Relaxed structures: Ba2NH

Films of Ba2NH with (11-20) faces were cut to different thicknesses. Each has the bulk's composition, and bare surfaces. The in-plane lattice was held at the bulk's, and all atoms relaxed.

Ba2NH (P-3m1), relaxed in PBEsol (Quantum ESPRESSO):
{"group": "P-3m1", "cell": {"a": 3.876, "c": 6.794}, "sites": [["Ba", "2d", "1/3", "2/3", 0.7757], ["H", "1b", 0, 0, 0.5], ["N", "1a", 0, 0, 0]]}

Ba2NH (P-3m1), relaxed in r2SCAN-L (VASP):
{"group": "P-3m1", "cell": {"a": 3.906, "c": 6.903}, "sites": [["Ba", "2d", "1/3", "2/3", 0.7787], ["H", "1b", 0, 0, 0.5], ["N", "1a", 0, 0, 0]]}

Ba2NH (P-3m1), relaxed in MS1 (VASP):
{"group": "P-3m1", "cell": {"a": 3.919, "c": 6.958}, "sites": [["Ba", "2d", "1/3", "2/3", 0.7816], ["H", "1b", 0, 0, 0.5], ["N", "1a", 0, 0, 0]]}

The (11-20) surface of Ba2NH (P-3m1), 3.9 Å film, relaxed in HSE06 (VASP):
8
Lattice="6.9411 0 0 0 6.7722 0 0 0 14.9297" pbc="T T F"
Ba 1.495 1.693 6.416
Ba 5.446 5.079 6.416
N 0 0 7.465
H 3.471 0 7.465
N 0 3.386 7.465
H 3.471 3.386 7.465
Ba 5.446 1.693 8.514
Ba 1.495 5.079 8.514

The (11-20) surface of Ba2NH (P-3m1), 3.9 Å film, relaxed in PBEsol (Quantum ESPRESSO):
8
Lattice="6.79 0 0 0 6.714 0 0 0 14.9297" pbc="T T F"
Ba 1.489 1.679 6.381
Ba 5.301 5.035 6.381
N 0 0 7.465
H 3.395 0 7.465
N 0 3.357 7.465
H 3.395 3.357 7.465
Ba 5.301 1.678 8.549
Ba 1.489 5.035 8.549

The (11-20) surface of Ba2NH (P-3m1), 3.9 Å film, relaxed in r2SCAN (VASP):
8
Lattice="6.9334 0 0 0 6.7773 0 0 0 14.9297" pbc="T T F"
Ba 1.503 1.694 6.397
Ba 5.43 5.083 6.397
N 0 0 7.465
H 3.467 0 7.465
N 0 3.389 7.465
H 3.467 3.389 7.465
Ba 5.43 1.694 8.533
Ba 1.503 5.083 8.533

The (11-20) surface of Ba2NH (P-3m1), 3.9 Å film, relaxed in MS1 (VASP):
8
Lattice="6.9539 0 0 0 6.7894 0 0 0 14.9297" pbc="T T F"
Ba 1.495 1.697 6.408
Ba 5.459 5.092 6.408
N 0 0 7.465
H 3.477 0 7.465
N 0 3.395 7.465
H 3.477 3.395 7.465
Ba 5.459 1.697 8.521
Ba 1.495 5.092 8.521

The (11-20) surface of Ba2NH (P-3m1), 5.8 Å film, relaxed in HSE06 (VASP) (doubtful: two programs disagree under PBEsol):
12
Lattice="6.9411 0 0 0 6.7722 0 0 0 16.8595" pbc="T T F"
Ba 1.434 1.547 6.416
Ba 5.507 5.225 6.416
N 0 3.386 6.725
H 3.471 3.386 6.695
N 0 0 8.43
H 3.471 0 8.43
Ba 5.33 2.069 8.43
Ba 1.611 4.703 8.43
N 0 3.386 10.134
H 3.471 3.386 10.165
Ba 1.434 1.547 10.443
Ba 5.507 5.225 10.443

The (11-20) surface of Ba2NH (P-3m1), 5.8 Å film, relaxed in PBEsol (Quantum ESPRESSO) (doubtful: two programs disagree under PBEsol):
12
Lattice="6.79 0 0 0 6.714 0 0 0 16.8595" pbc="T T F"
Ba 1.448 1.489 6.432
Ba 5.342 5.225 6.432
N 0 3.357 6.743
H 3.395 3.357 6.717
N 0 0 8.43
H 3.395 0 8.43
Ba 5.187 2.079 8.43
Ba 1.603 4.635 8.43
N 0 3.357 10.116
H 3.395 3.357 10.143
Ba 1.448 1.489 10.427
Ba 5.342 5.225 10.427

The (11-20) surface of Ba2NH (P-3m1), 5.8 Å film, relaxed in r2SCAN (VASP) (doubtful: two programs disagree under PBEsol):
12
Lattice="6.9334 0 0 0 6.7773 0 0 0 16.8595" pbc="T T F"
Ba 1.447 1.535 6.409
Ba 5.486 5.242 6.409
N 0 3.389 6.717
H 3.467 3.389 6.694
N 0 0 8.43
H 3.467 0 8.43
Ba 5.315 2.075 8.43
Ba 1.619 4.702 8.43
N 0 3.389 10.142
H 3.467 3.389 10.165
Ba 1.447 1.535 10.451
Ba 5.486 5.242 10.451

The (11-20) surface of Ba2NH (P-3m1), 5.8 Å film, relaxed in MS1 (VASP):
12
Lattice="6.9539 0 0 0 6.7894 0 0 0 16.8595" pbc="T T F"
Ba 1.44 1.569 6.392
Ba 5.514 5.22 6.392
N 0 3.395 6.715
H 3.477 3.395 6.681
N 0 0 8.43
H 3.477 0 8.43
Ba 5.34 2.056 8.43
Ba 1.614 4.734 8.43
N 0 3.395 10.144
H 3.477 3.395 10.178
Ba 1.44 1.569 10.468
Ba 5.514 5.22 10.468

The (11-20) surface of Ba2NH (P-3m1), 7.7 Å film, relaxed in HSE06 (VASP):
16
Lattice="6.9411 0 0 0 6.7722 0 0 0 18.7892" pbc="T T F"
Ba 1.407 1.68 6.323
Ba 5.534 5.092 6.323
N 0 3.386 7.433
H 3.471 3.386 7.444
N 0 0 7.485
H 3.471 0 7.507
Ba 5.389 1.715 8.549
Ba 1.552 5.057 8.549
Ba 1.552 1.671 10.24
Ba 5.389 5.101 10.24
H 3.471 0 11.345
N 0 3.386 11.304
H 3.471 3.386 11.282
N 0 0 11.356
Ba 5.534 1.706 12.466
Ba 1.407 5.066 12.466

The (11-20) surface of Ba2NH (P-3m1), 7.7 Å film, relaxed in PBEsol (Quantum ESPRESSO):
16
Lattice="6.79 0 0 0 6.714 0 0 0 18.7892" pbc="T T F"
Ba 1.4 1.645 6.351
Ba 5.39 5.069 6.351
N 0 3.357 7.464
H 3.395 3.357 7.477
N 0 0 7.581
H 3.395 0 7.6
Ba 5.24 1.735 8.638
Ba 1.55 4.979 8.638
Ba 1.55 1.622 10.151
Ba 5.24 5.091 10.151
N 0 3.357 11.208
H 3.395 3.357 11.189
N 0 0 11.326
H 3.395 0 11.312
Ba 5.39 1.712 12.438
Ba 1.4 5.002 12.438

The (11-20) surface of Ba2NH (P-3m1), 7.7 Å film, relaxed in r2SCAN (VASP):
16
Lattice="6.9334 0 0 0 6.7773 0 0 0 18.7892" pbc="T T F"
Ba 1.413 1.666 6.331
Ba 5.521 5.111 6.331
N 0 3.389 7.433
N 0 0 7.538
H 3.467 3.389 7.458
H 3.467 0 7.572
Ba 5.373 1.741 8.595
Ba 1.56 5.036 8.595
Ba 1.56 1.647 10.195
Ba 5.373 5.13 10.195
H 3.467 3.389 11.217
H 3.467 0 11.331
N 0 3.389 11.251
N 0 0 11.356
Ba 5.521 1.723 12.458
Ba 1.413 5.055 12.458

The (11-20) surface of Ba2NH (P-3m1), 7.7 Å film, relaxed in MS1 (VASP):
16
Lattice="6.9539 0 0 0 6.7894 0 0 0 18.7892" pbc="T T F"
Ba 1.407 1.691 6.298
Ba 5.547 5.098 6.298
N 0 3.395 7.425
H 3.477 3.395 7.435
N 0 0 7.451
H 3.477 0 7.466
Ba 5.398 1.707 8.523
Ba 1.556 5.082 8.523
Ba 1.556 1.688 10.266
Ba 5.398 5.102 10.266
N 0 3.395 11.338
H 3.477 3.395 11.323
N 0 0 11.364
H 3.477 0 11.355
Ba 5.547 1.703 12.491
Ba 1.407 5.086 12.491

The (11-20) surface of Ba2NH (P-3m1), 9.6 Å film, relaxed in HSE06 (VASP):
20
Lattice="6.9411 0 0 0 6.7722 0 0 0 20.7189" pbc="T T F"
Ba 1.413 1.481 6.375
Ba 5.528 5.292 6.375
N 0 3.386 6.78
H 3.471 3.386 6.766
N 0 0 8.153
H 3.471 0 8.292
Ba 5.355 2.152 8.4
Ba 1.586 4.621 8.4
Ba 1.463 1.25 10.359
N 0 3.386 10.359
H 3.471 3.386 10.359
Ba 5.478 5.522 10.359
Ba 5.355 2.152 12.319
Ba 1.586 4.621 12.319
H 3.471 0 12.427
N 0 0 12.566
N 0 3.386 13.939
H 3.471 3.386 13.953
Ba 1.413 1.481 14.344
Ba 5.528 5.292 14.344

The (11-20) surface of Ba2NH (P-3m1), 9.6 Å film, relaxed in PBEsol (Quantum ESPRESSO):
20
Lattice="6.79 0 0 0 6.714 0 0 0 20.7189" pbc="T T F"
Ba 1.432 1.436 6.411
Ba 5.358 5.278 6.411
N 0 3.357 6.821
H 3.395 3.357 6.795
N 0 0 8.207
H 3.395 0 8.249
Ba 5.205 2.148 8.436
Ba 1.585 4.566 8.436
Ba 1.47 1.21 10.359
N 0 3.357 10.359
H 3.395 3.357 10.359
Ba 5.32 5.504 10.359
Ba 5.205 2.148 12.283
Ba 1.585 4.566 12.283
N 0 0 12.512
H 3.395 0 12.47
N 0 3.357 13.898
H 3.395 3.357 13.924
Ba 1.432 1.436 14.308
Ba 5.358 5.278 14.308

The (11-20) surface of Ba2NH (P-3m1), 9.6 Å film, relaxed in r2SCAN (VASP):
20
Lattice="6.9334 0 0 0 6.7773 0 0 0 20.7189" pbc="T T F"
Ba 1.43 1.473 6.369
Ba 5.503 5.304 6.369
N 0 3.389 6.77
H 3.467 3.389 6.758
N 0 0 8.176
H 3.467 0 8.268
Ba 5.337 2.156 8.404
Ba 1.597 4.621 8.404
Ba 1.474 1.239 10.359
N 0 3.389 10.359
H 3.467 3.389 10.359
Ba 5.459 5.539 10.359
Ba 5.337 2.156 12.314
Ba 1.597 4.621 12.314
N 0 0 12.543
H 3.467 0 12.451
N 0 3.389 13.949
H 3.467 3.389 13.961
Ba 1.43 1.473 14.35
Ba 5.503 5.304 14.35

The (11-20) surface of Ba2NH (P-3m1), 9.6 Å film, relaxed in MS1 (VASP):
20
Lattice="6.9539 0 0 0 6.7894 0 0 0 20.7189" pbc="T T F"
Ba 1.412 1.493 6.346
Ba 5.542 5.296 6.346
H 3.477 3.395 6.749
N 0 3.395 6.767
N 0 0 8.132
H 3.477 0 8.274
Ba 5.36 2.145 8.383
Ba 1.594 4.645 8.383
Ba 1.464 1.272 10.359
N 0 3.395 10.359
H 3.477 3.395 10.359
Ba 5.49 5.517 10.359
Ba 5.36 2.145 12.336
Ba 1.594 4.645 12.336
H 3.477 0 12.445
N 0 0 12.587
N 0 3.395 13.952
H 3.477 3.395 13.97
Ba 1.412 1.493 14.373
Ba 5.542 5.296 14.373
